Relaxed structures: Ti3TaNb2W3Al3

Biaxial strain was applied to Ti3TaNb2W3Al3 in the (001) plane. Positive strain is tensile. The atoms and the rest of the lattice relaxed, so that the only stress is the imposed one.

Ti3TaNb2W3Al3 (Imm2), relaxed in N12 (VASP):
{"group": "Imm2", "cell": {"a": 4.49, "b": 13.462, "c": 6.351}, "sites": [["Al", "2b", 0, 0.5, 0.749], ["Al", "4d", 0, 0.1669, 0.7505], ["Nb", "4d", 0, 0.3332, 0.4999], ["Ta", "2a", 0, 0, 0.4997], ["Ti", "2a", 0, 0, 0.0001], ["Ti", "4d", 0, 0.3339, 0.0001], ["W", "2b", 0, 0.5, 0.2501], ["W", "4d", 0, 0.1666, 0.2501]]}

Ti3TaNb2W3Al3 (Imm2), relaxed in HISS+SOC (our DFT code):
{"group": "Imm2", "cell": {"a": 4.508, "b": 13.528, "c": 6.383}, "sites": [["Al", "2a", 0, 0, 0.2507], ["Al", "4d", 0, 0.3332, 0.2497], ["Nb", "4d", 0, 0.1668, 0.4996], ["Ta", "2b", 0, 0.5, 0.4997], ["Ti", "2b", 0, 0.5, 0.0002], ["Ti", "4d", 0, 0.166, 0.0006], ["W", "2a", 0, 0, 0.7492], ["W", "4d", 0, 0.3332, 0.7502]]}

Ti3TaNb2W3Al3 (Imm2), -1% biaxial strain in the (001) plane, relaxed in r2SCAN (our DFT code):
{"group": "Imm2", "cell": {"a": 4.481, "b": 13.438, "c": 6.497}, "sites": [["Al", "2b", 0, 0.5, 0.7498], ["Al", "4d", 0, 0.1666, 0.7501], ["Nb", "4d", 0, 0.3332, 0.4997], ["Ta", "2a", 0, 0, 0.4996], ["Ti", "2a", 0, 0, 0.0006], ["Ti", "4d", 0, 0.3339, 0.0001], ["W", "2b", 0, 0.5, 0.2502], ["W", "4d", 0, 0.1666, 0.25]]}

Ti3TaNb2W3Al3 (Imm2), -1% biaxial strain in the (001) plane, relaxed in PBEsol (our DFT code):
{"group": "Imm2", "cell": {"a": 4.452, "b": 13.35, "c": 6.46}, "sites": [["Al", "2b", 0, 0.5, 0.7492], ["Al", "4d", 0, 0.1667, 0.7504], ["Nb", "4d", 0, 0.3331, 0.4997], ["Ta", "2a", 0, 0, 0.4997], ["Ti", "2a", 0, 0, 0.0006], ["Ti", "4d", 0, 0.334, 0.0001], ["W", "2b", 0, 0.5, 0.2506], ["W", "4d", 0, 0.1666, 0.2498]]}

Ti3TaNb2W3Al3 (Imm2), -1% biaxial strain in the (001) plane, relaxed in HSE06 (our DFT code):
{"group": "Imm2", "cell": {"a": 4.469, "b": 13.422, "c": 6.475}, "sites": [["Al", "2a", 0, 0, 0.251], ["Al", "4d", 0, 0.3331, 0.2495], ["Nb", "4d", 0, 0.1669, 0.4996], ["Ta", "2b", 0, 0.5, 0.4996], ["Ti", "2b", 0, 0.5, 0.0004], ["Ti", "4d", 0, 0.166, 0.0006], ["W", "2a", 0, 0, 0.7491], ["W", "4d", 0, 0.3332, 0.7503]]}

Ti3TaNb2W3Al3 (Imm2), -1% biaxial strain in the (001) plane, relaxed in HISS+SOC (our DFT code):
{"group": "Imm2", "cell": {"a": 4.464, "b": 13.392, "c": 6.46}, "sites": [["Al", "2b", 0, 0.5, 0.7492], ["Al", "4d", 0, 0.1668, 0.7504], ["Nb", "4d", 0, 0.3332, 0.5003], ["Ta", "2a", 0, 0, 0.5003], ["Ti", "2a", 0, 0, 0.9997], ["Ti", "4d", 0, 0.3341, 0.9994], ["W", "2b", 0, 0.5, 0.2509], ["W", "4d", 0, 0.1668, 0.2498]]}

Ti3TaNb2W3Al3 (Imm2), +1% biaxial strain in the (001) plane, relaxed in r2SCAN (our DFT code):
{"group": "Imm2", "cell": {"a": 4.571, "b": 13.709, "c": 6.321}, "sites": [["Al", "2b", 0, 0.5, 0.7498], ["Al", "4d", 0, 0.1665, 0.75], ["Nb", "4d", 0, 0.3331, 0.4999], ["Ta", "2a", 0, 0, 0.4997], ["Ti", "2a", 0, 0, 0.0005], ["Ti", "4d", 0, 0.3339, 0.9999], ["W", "2b", 0, 0.5, 0.2502], ["W", "4d", 0, 0.1666, 0.2501]]}

Ti3TaNb2W3Al3 (Imm2), +1% biaxial strain in the (001) plane, relaxed in PBEsol (our DFT code):
{"group": "Imm2", "cell": {"a": 4.542, "b": 13.62, "c": 6.275}, "sites": [["Al", "2b", 0, 0.5, 0.7495], ["Al", "4d", 0, 0.1667, 0.7502], ["Nb", "4d", 0, 0.3331, 0.4999], ["Ta", "2a", 0, 0, 0.4998], ["Ti", "2a", 0, 0, 0.0004], ["Ti", "4d", 0, 0.3339, 0.9999], ["W", "2b", 0, 0.5, 0.2504], ["W", "4d", 0, 0.1666, 0.2499]]}

Ti3TaNb2W3Al3 (Imm2), +1% biaxial strain in the (001) plane, relaxed in HSE06 (our DFT code):
{"group": "Imm2", "cell": {"a": 4.559, "b": 13.693, "c": 6.317}, "sites": [["Al", "2b", 0, 0.5, 0.7494], ["Al", "4d", 0, 0.1669, 0.7504], ["Nb", "4d", 0, 0.3332, 0.5004], ["Ta", "2a", 0, 0, 0.5003], ["Ti", "2a", 0, 0, 0], ["Ti", "4d", 0, 0.3339, 0.9997], ["W", "2b", 0, 0.5, 0.2505], ["W", "4d", 0, 0.1668, 0.2495]]}

Ti3TaNb2W3Al3 (Imm2), +1% biaxial strain in the (001) plane, relaxed in HISS+SOC (our DFT code):
{"group": "Imm2", "cell": {"a": 4.554, "b": 13.663, "c": 6.31}, "sites": [["Al", "2b", 0, 0.5, 0.7495], ["Al", "4d", 0, 0.1668, 0.7502], ["Nb", "4d", 0, 0.3332, 0.5004], ["Ta", "2a", 0, 0, 0.5003], ["Ti", "2a", 0, 0, 0.9999], ["Ti", "4d", 0, 0.334, 0.9995], ["W", "2b", 0, 0.5, 0.2506], ["W", "4d", 0, 0.1668, 0.2497]]}

Ti3TaNb2W3Al3 (Imm2), +2% biaxial strain in the (001) plane, relaxed in r2SCAN (our DFT code):
{"group": "Imm2", "cell": {"a": 4.616, "b": 13.845, "c": 6.247}, "sites": [["Al", "2a", 0, 0, 0.2501], ["Al", "4d", 0, 0.3335, 0.25], ["Nb", "4d", 0, 0.1669, 0.5], ["Ta", "2b", 0, 0.5, 0.5003], ["Ti", "2b", 0, 0.5, 0.9995], ["Ti", "4d", 0, 0.1662, 0.0002], ["W", "2a", 0, 0, 0.7499], ["W", "4d", 0, 0.3335, 0.7498]]}

Ti3TaNb2W3Al3 (Imm2), +2% biaxial strain in the (001) plane, relaxed in PBEsol (our DFT code):
{"group": "Imm2", "cell": {"a": 4.587, "b": 13.755, "c": 6.198}, "sites": [["Al", "2b", 0, 0.5, 0.7496], ["Al", "4d", 0, 0.1667, 0.7502], ["Nb", "4d", 0, 0.3331, 0.5], ["Ta", "2a", 0, 0, 0.4998], ["Ti", "2a", 0, 0, 0.0004], ["Ti", "4d", 0, 0.3338, 0.9998], ["W", "2b", 0, 0.5, 0.2502], ["W", "4d", 0, 0.1666, 0.25]]}

Ti3TaNb2W3Al3 (Imm2), +2% biaxial strain in the (001) plane, relaxed in N12 (VASP):
{"group": "Imm2", "cell": {"a": 4.579, "b": 13.73, "c": 6.214}, "sites": [["Al", "2b", 0, 0.5, 0.7492], ["Al", "4d", 0, 0.1669, 0.7504], ["Nb", "4d", 0, 0.3333, 0.5], ["Ta", "2a", 0, 0, 0.4998], ["Ti", "2a", 0, 0, 0.0001], ["Ti", "4d", 0, 0.3339, 0], ["W", "2b", 0, 0.5, 0.2498], ["W", "4d", 0, 0.1665, 0.2502]]}

Ti3TaNb2W3Al3 (Imm2), +2% biaxial strain in the (001) plane, relaxed in HSE06 (our DFT code):
{"group": "Imm2", "cell": {"a": 4.605, "b": 13.829, "c": 6.245}, "sites": [["Al", "2b", 0, 0.5, 0.7495], ["Al", "4d", 0, 0.1668, 0.7503], ["Nb", "4d", 0, 0.3332, 0.5003], ["Ta", "2a", 0, 0, 0.5002], ["Ti", "2a", 0, 0, 0.0002], ["Ti", "4d", 0, 0.3339, 0.9998], ["W", "2b", 0, 0.5, 0.2503], ["W", "4d", 0, 0.1668, 0.2495]]}

Ti3TaNb2W3Al3 (Imm2), +2% biaxial strain in the (001) plane, relaxed in HISS+SOC (our DFT code):
{"group": "Imm2", "cell": {"a": 4.599, "b": 13.798, "c": 6.241}, "sites": [["Al", "2a", 0, 0, 0.2505], ["Al", "4d", 0, 0.3332, 0.2498], ["Nb", "4d", 0, 0.1668, 0.4997], ["Ta", "2b", 0, 0.5, 0.4998], ["Ti", "2b", 0, 0.5, 0], ["Ti", "4d", 0, 0.1661, 0.0004], ["W", "2a", 0, 0, 0.7495], ["W", "4d", 0, 0.3332, 0.7503]]}

Ti3TaNb2W3Al3 (Imm2), +2% biaxial strain in the (001) plane, other dimensions held, relaxed in r2SCAN (our DFT code):
{"group": "Imm2", "cell": {"a": 4.616, "b": 13.845, "c": 6.404}, "sites": [["Al", "2b", 0, 0.5, 0.75], ["Al", "4d", 0, 0.1665, 0.7499], ["Nb", "4d", 0, 0.3332, 0.4999], ["Ta", "2a", 0, 0, 0.4996], ["Ti", "2a", 0, 0, 0.0005], ["Ti", "4d", 0, 0.3339, 0.9999], ["W", "2b", 0, 0.5, 0.2499], ["W", "4d", 0, 0.1665, 0.2502]]}

Ti3TaNb2W3Al3 (Imm2), +2% biaxial strain in the (001) plane, other dimensions held, relaxed in PBEsol (our DFT code):
{"group": "Imm2", "cell": {"a": 4.587, "b": 13.755, "c": 6.364}, "sites": [["Al", "2b", 0, 0.5, 0.7495], ["Al", "4d", 0, 0.1666, 0.7502], ["Nb", "4d", 0, 0.3331, 0.4999], ["Ta", "2a", 0, 0, 0.4997], ["Ti", "2a", 0, 0, 0.0005], ["Ti", "4d", 0, 0.3339, 0.9999], ["W", "2b", 0, 0.5, 0.2502], ["W", "4d", 0, 0.1666, 0.2501]]}

Ti3TaNb2W3Al3 (Imm2), +2% biaxial strain in the (001) plane, other dimensions held, relaxed in HSE06 (our DFT code):
{"group": "Imm2", "cell": {"a": 4.605, "b": 13.829, "c": 6.393}, "sites": [["Al", "2b", 0, 0.5, 0.7491], ["Al", "4d", 0, 0.1668, 0.7504], ["Nb", "4d", 0, 0.3331, 0.5004], ["Ta", "2a", 0, 0, 0.5003], ["Ti", "2a", 0, 0, 0.9998], ["Ti", "4d", 0, 0.334, 0.9996], ["W", "2b", 0, 0.5, 0.2505], ["W", "4d", 0, 0.1667, 0.2497]]}

Ti3TaNb2W3Al3 (Imm2), +2% biaxial strain in the (001) plane, other dimensions held, relaxed in HISS+SOC (our DFT code):
{"group": "Imm2", "cell": {"a": 4.599, "b": 13.798, "c": 6.382}, "sites": [["Al", "2b", 0, 0.5, 0.7493], ["Al", "4d", 0, 0.1668, 0.7503], ["Nb", "4d", 0, 0.3332, 0.5004], ["Ta", "2a", 0, 0, 0.5003], ["Ti", "2a", 0, 0, 0.9998], ["Ti", "4d", 0, 0.334, 0.9995], ["W", "2b", 0, 0.5, 0.2506], ["W", "4d", 0, 0.1667, 0.2499]]}
